Computed properties of SrInAs (P-6m2)

The starting structure is that of BaSi2 (P6/mmm), with Si replaced by equal parts of In and As and Ba replaced by Sr in one ordered arrangement.

How was it computed?
The geometry is from PBE (VASP, 450 eV cutoff) under symmetry constraints. Values from the machine-learned potential PET-OMat-S follow a separate relaxation.

Computing times, on virtual CPUs of a shared server
Method | k-points | One run
PBE (VASP) | 9×9×9 | 49 s on 1 CPU
PET-OMat-S | n/a | under 1 s on 1 CPU
One run is the wall time to compute the 3-atom cell from scratch, at fixed geometry with those k-points, plus any analysis of its bands, orbitals and charges, which differs between methods.

A machine-learned potential finds that this structure, once disturbed, distorts and gains at least 129 meV per atom. The density of states is a broadened average over interpolated bands, and can be 20% or more from the value at the Fermi level itself. The Fermi velocity is from interpolated bands, which at times puts it 10 to 20% too low.

Where are the atoms?
The crystal is hexagonal (P-6m2). Its primitive cell in JSON:
{"lattice_angstrom": [[4.8424, 0.0, 0.0], [-2.4212, 4.1936, 0.0], [0.0, 0.0, 4.3766]], "species": ["As", "Sr", "In"], "fractional": [[0.6667, 0.3333, 0.5], [0.0, 0.0, 0.0], [0.3333, 0.6667, 0.5]]}

What is known of its stability?
At 0 K, local-orbital AM05 in the program SIESTA finds no imaginary vibration at the zone centre, though PET-OMat-S finds it unstable against strain.

What does the calculation predict?
Property | PBE | PET-OMat-S
Formation energy (eV/atom) | −0.565 | −0.543
Volume per atom (Å³) | 29.63 | 29.89
Density of states at E_F (states/eV per atom) | 0.41 | n/a
Highest phonon at Γ (cm⁻¹) | n/a | 153
Mean Fermi velocity (10⁵ m/s) | 6.0 | n/a

It has no band gap in PBE.